Crystal record: ScMnCu2 (P4/mmm)

ScMnCu2 was derived from ScMnPt2 (P4/mmm) by replacing Pt by Cu.

Structure relaxed by PBEsol in the program VASP. Relaxed separately: the machine-learned potential MACE-MPA-0.

Computing times, on virtual CPUs of a shared Intel Xeon server
Method | k-points | One run
PBEsol (VASP) | 9×9×10 | not given
MACE-MPA-0 | n/a | under 1 s on 1 CPU
PBEsol+DMFT (w2dynamics) | 14×14×14 | 5.7 min on 8 CPUs
One run is the wall time to compute the 4-atom cell from scratch, at fixed geometry with those k-points, plus any analysis of its bands, orbitals and charges, which differs between methods. DMFT's k-points and times are for primitive cells, which can have fewer atoms, and one run covers its bands and all the iterations of its loop.

PBEsol: This metal's shear constants change too much with the k-mesh or smearing to give. The formation energy's elemental references include antiferromagnetic fcc Mn. The anisotropy is the energy with the spins across an axis, as a mean over such directions, less that with them along it. Here that axis is the crystal's main axis of symmetry. It is the spin-orbit part alone, with no dipolar or shape energy, for a perfectly ordered crystal at 0 K, from the magnetic force theorem on a finer k-mesh than the one listed (in the first method, 17×17×17). In tests on 17 metals, PBEsol gave the measured sign for 16, but came within a factor of two for only 10. Bulk ScMnCu2 was computed with parallel spins. At its relaxed geometry under PBEsol, the lower of two antiparallel starts ends within 15 meV per magnetic atom, so the true order is left open.

The crystal is tetragonal (P4/mmm). Its primitive cell in JSON:
{"lattice_angstrom": [[-3.7876, 0.0, 0.0], [0.0, -3.7876, 0.0], [0.0, 0.0, 3.8094]], "species": ["Sc", "Mn", "Cu", "Cu"], "fractional": [[0.0, 0.0, 0.0], [0.5, 0.5, 0.0], [0.0, 0.5, 0.5], [0.5, 0.0, 0.5]]}

At 0 K, PBEsol finds no imaginary vibration at the zone centre, though MACE-MPA-0 finds it unstable, with imaginary vibration in a supercell of 32 atoms (down to 59i cm⁻¹). In PBEsol it is unstable against its elements.

Formation energy (eV/atom): PBEsol gives 0.030, MACE-MPA-0 gives −0.027
Spin moment per atom (μB): PBEsol gives 0.54
Volume per atom (Å³): PBEsol gives 13.66, MACE-MPA-0 gives 14.82
Magnetocrystalline anisotropy (positive for an easy axis), in meV/atom: PBEsol gives −0.037

It has no band gap in PBEsol. r2SCAN in the program VASP has no result, as it relaxes the crystal to another structure. MS1 in the program VASP has no result, as it relaxes the crystal to another structure. Dynamical mean-field theory (PBEsol+DMFT in w2dynamics; U = 6 eV and J = 0.76 eV on Mn d) describes the paramagnet at 600 K. Such results depend on U and J. The paramagnet is a metal whose carriers scatter strongly off the large moments of Mn, so no mass enhancement is given. It has unscreened d moments of up to 2.6 μB.